Relaxed structures: Li2CN2

A uniaxial stress strained Li2CN2 along [001]. Positive strain is tensile. The atoms and the rest of the lattice relaxed, so that the only stress is the imposed one.

Li2CN2 (I4/mmm), relaxed in PBE (GPAW):
{"group": "I4/mmm", "cell": {"a": 3.728, "c": 8.732}, "sites": [["C", "2a", 0, 0, 0], ["Li", "4d", 0, 0.5, 0.25], ["N", "4e", 0, 0, 0.1416]]}

Li2CN2 (I4/mmm), -1% uniaxial strain along [001], relaxed in PBEsol (Quantum ESPRESSO):
{"group": "I4/mmm", "cell": {"a": 3.675, "c": 8.607}, "sites": [["C", "2a", 0, 0, 0], ["Li", "4d", 0, 0.5, 0.25], ["N", "4e", 0, 0, 0.1435]]}

Li2CN2 (I4/mmm), -1% uniaxial strain along [001], relaxed in PBE (GPAW):
{"group": "I4/mmm", "cell": {"a": 3.745, "c": 8.645}, "sites": [["C", "2a", 0, 0, 0], ["Li", "4d", 0, 0.5, 0.25], ["N", "4e", 0, 0, 0.143]]}

Li2CN2 (I4/mmm), -1% uniaxial strain along [001], relaxed in r2SCAN (VASP):
{"group": "I4/mmm", "cell": {"a": 3.667, "c": 8.625}, "sites": [["C", "2a", 0, 0, 0], ["Li", "4d", 0, 0.5, 0.25], ["N", "4e", 0, 0, 0.1426]]}

Li2CN2 (I4/mmm), +1% uniaxial strain along [001], relaxed in PBEsol (Quantum ESPRESSO):
{"group": "I4/mmm", "cell": {"a": 3.641, "c": 8.781}, "sites": [["C", "2a", 0, 0, 0], ["Li", "4d", 0, 0.5, 0.25], ["N", "4e", 0, 0, 0.1407]]}

Li2CN2 (I4/mmm), +1% uniaxial strain along [001], relaxed in PBE (GPAW):
{"group": "I4/mmm", "cell": {"a": 3.712, "c": 8.819}, "sites": [["C", "2a", 0, 0, 0], ["Li", "4d", 0, 0.5, 0.25], ["N", "4e", 0, 0, 0.1403]]}

Li2CN2 (I4/mmm), +1% uniaxial strain along [001], relaxed in r2SCAN (VASP):
{"group": "I4/mmm", "cell": {"a": 3.632, "c": 8.799}, "sites": [["C", "2a", 0, 0, 0], ["Li", "4d", 0, 0.5, 0.25], ["N", "4e", 0, 0, 0.1399]]}

Li2CN2 (I4/mmm), +2% uniaxial strain along [001], relaxed in PBEsol (Quantum ESPRESSO):
{"group": "I4/mmm", "cell": {"a": 3.625, "c": 8.867}, "sites": [["C", "2a", 0, 0, 0], ["Li", "4d", 0, 0.5, 0.25], ["N", "4e", 0, 0, 0.1394]]}

Li2CN2 (I4/mmm), +2% uniaxial strain along [001], relaxed in PBE (GPAW):
{"group": "I4/mmm", "cell": {"a": 3.696, "c": 8.907}, "sites": [["C", "2a", 0, 0, 0], ["Li", "4d", 0, 0.5, 0.25], ["N", "4e", 0, 0, 0.1389]]}

Li2CN2 (I4/mmm), +2% uniaxial strain along [001], relaxed in r2SCAN (VASP):
{"group": "I4/mmm", "cell": {"a": 3.616, "c": 8.886}, "sites": [["C", "2a", 0, 0, 0], ["Li", "4d", 0, 0.5, 0.25], ["N", "4e", 0, 0, 0.1386]]}

Li2CN2 (I4/mmm), +2% uniaxial strain along [001], other dimensions held, relaxed in PBEsol (Quantum ESPRESSO):
{"group": "I4/mmm", "cell": {"a": 3.658, "c": 8.867}, "sites": [["C", "2a", 0, 0, 0], ["Li", "4d", 0, 0.5, 0.25], ["N", "4e", 0, 0, 0.1395]]}

Li2CN2 (I4/mmm), +2% uniaxial strain along [001], other dimensions held, relaxed in PBE (GPAW):
{"group": "I4/mmm", "cell": {"a": 3.728, "c": 8.907}, "sites": [["C", "2a", 0, 0, 0], ["Li", "4d", 0, 0.5, 0.25], ["N", "4e", 0, 0, 0.1391]]}

Li2CN2 (I4/mmm), +2% uniaxial strain along [001], other dimensions held, relaxed in r2SCAN (VASP):
{"group": "I4/mmm", "cell": {"a": 3.648, "c": 8.886}, "sites": [["C", "2a", 0, 0, 0], ["Li", "4d", 0, 0.5, 0.25], ["N", "4e", 0, 0, 0.1387]]}
